Relaxed structures: Al2O3

One point defect at a time was put into Al2O3: O vacancy (site 3 of 3); Al vacancy (4-fold site); O interstitial. The perfect cell has 30 atoms. Its lattice was held, and the atoms relaxed.

A neutral O vacancy (site 3 of 3) in Al2O3 (C2/m), 30-atom cell, relaxed in r2SCAN (VASP):
29
Lattice="-1.3473 2.909 5.4549 -4.5509 1.4545 -5.4356 -5.8982 -4.3634 0.0193" pbc="T T T"
O -4.96 0.007 -4.047
Al -9.038 -1.424 -3.658
O -7.189 -1.47 -3.09
O -3.271 1.456 -2.396
O -9.171 -0.003 -2.303
Al -7.312 -2.917 -1.722
Al -7.34 0.002 -1.709
O -5.493 -0.006 -1.401
O -5.488 2.928 -1.383
Al -4.556 -1.467 -1.098
Al -4.56 1.461 -1.117
Al -10.4 -0.005 -0.884
O -7.633 -1.463 -0.579
O -1.763 0.003 -0.606
O -7.643 1.458 -0.576
O -4.162 -1.448 0.618
O -4.157 1.44 0.596
Al -7.231 -1.453 1.132
Al -1.359 0.001 1.101
Al -7.24 1.455 1.127
O -6.307 -2.918 1.415
O -6.305 0.005 1.421
Al -4.47 2.903 1.72
Al -4.474 0 1.765
O -8.54 -1.44 2.356
O -2.63 0.002 2.366
O -4.616 1.459 3.098
Al -2.772 1.46 3.721
O -6.829 -0.025 4.084

A neutral O vacancy (site 3 of 3) in Al2O3 (C2/m), 30-atom cell, relaxed in PBEsol (VASP):
29
Lattice="-1.351 2.921 5.473 -4.5535 1.4605 -5.4511 -5.9046 -4.3815 0.0218" pbc="T T T"
O -4.964 0.007 -4.062
Al -9.046 -1.428 -3.664
O -7.195 -1.477 -3.091
O -3.274 1.462 -2.41
O -9.182 -0.002 -2.312
Al -7.317 -2.93 -1.725
Al -7.346 0.002 -1.713
O -5.497 -0.006 -1.401
O -5.491 2.943 -1.382
Al -4.557 -1.475 -1.096
Al -4.561 1.468 -1.116
Al -10.4 -0.005 -0.868
O -7.653 -1.469 -0.583
O -1.778 0.003 -0.613
O -7.665 1.464 -0.579
O -4.154 -1.454 0.626
O -4.149 1.445 0.604
Al -7.242 -1.459 1.135
Al -1.366 0.001 1.1
Al -7.253 1.46 1.13
O -6.315 -2.931 1.418
O -6.312 0.005 1.425
Al -4.475 2.912 1.729
Al -4.48 -0.001 1.775
O -8.549 -1.445 2.372
O -2.632 0.002 2.381
O -4.623 1.466 3.103
Al -2.775 1.467 3.733
O -6.836 -0.028 4.102

A neutral O interstitial in Al2O3 (C2/m), 30-atom cell, relaxed in r2SCAN (VASP):
31
Lattice="-1.3473 2.909 5.4549 -4.5509 1.4545 -5.4356 -5.8982 -4.3634 0.0193" pbc="T T T"
O -4.972 -0.004 -3.989
Al -9.034 -1.346 -3.595
O -7.175 -1.47 -3.134
O -9.095 0.047 -2.377
O -3.231 1.494 -2.269
Al -7.228 0.04 -1.76
Al -7.252 -2.935 -1.736
O -5.412 0.04 -1.407
O -5.434 2.936 -1.366
Al -4.568 -1.457 -1.078
Al -10.337 -0.02 -1.102
Al -4.513 1.487 -1.034
O -7.349 -1.471 -0.675
O -1.702 0.018 -0.573
O -7.535 1.495 -0.618
O -9.021 -0.453 0.141
O -4.129 -1.448 0.606
O -4.158 1.476 0.675
O -10.324 0.036 0.787
Al -7.321 -1.403 1.087
Al -1.305 0.028 1.125
Al -7.231 1.451 1.095
O -6.298 0.002 1.414
O -6.317 -2.848 1.452
Al -4.452 0.006 1.746
Al -4.527 2.853 1.903
O -8.537 -1.462 2.432
O -2.597 0.026 2.354
O -4.602 1.449 3.152
Al -2.723 1.482 3.736
O -6.748 -0.049 4.047
